Relaxed structures: In4SbAs3

One point defect at a time was put into In4SbAs3: As vacancy; Sb vacancy; As-on-In antisite. The perfect cell has 32 atoms. Its lattice was held, and the atoms relaxed.

A neutral As vacancy in In4SbAs3 (P-43m), 32-atom cell, spin-polarized, relaxed in PBEsol (VASP):
{"group": "I-42m", "cell": {"a": 12.404, "c": 12.404}, "sites": [["As", "2a", 0, 0, 0], ["As", "4c", 0, 0.5, 0], ["As", "16j", 0.0002, 0.2499, 0.2419], ["In", "8i", 0.0884, 0.0884, 0.6414], ["In", "8i", 0.131, 0.131, 0.1197], ["In", "16j", 0.1188, 0.3722, 0.3723], ["Sb", "8i", 0.2265, 0.2265, 0.508]]}

A neutral Sb vacancy in In4SbAs3 (P-43m), 32-atom cell, spin-polarized, relaxed in PBEsol (VASP):
{"group": "I-43m", "cell": {"a": 12.404}, "sites": [["As", "24g", 0.0003, 0.2449, 0.7551], ["In", "8c", 0.1107, 0.1107, 0.1107], ["In", "24g", 0.1295, 0.3681, 0.3681], ["Sb", "6b", 0, 0, 0.5]]}

A neutral As-on-In antisite in In4SbAs3 (P-43m), 32-atom cell, relaxed in PBEsol (VASP):
{"group": "R3m", "cell": {"a": 17.542, "c": 10.742}, "sites": [["As", "3a", 0, 0, 0.9821], ["As", "9b", 0.0841, 0.1681, 0.9213], ["As", "9b", 0.1644, 0.0822, 0.5809], ["As", "18c", 0.001, 0.2507, 0.2513], ["In", "9b", 0.0807, 0.1614, 0.672], ["In", "9b", 0.1677, 0.3354, 0.3253], ["In", "9b", 0.1715, 0.0857, 0.3317], ["In", "18c", 0.0055, 0.2538, 0.0049], ["Sb", "3a", 0, 0, 0.2338], ["Sb", "9b", 0.1668, 0.3337, 0.5844]]}
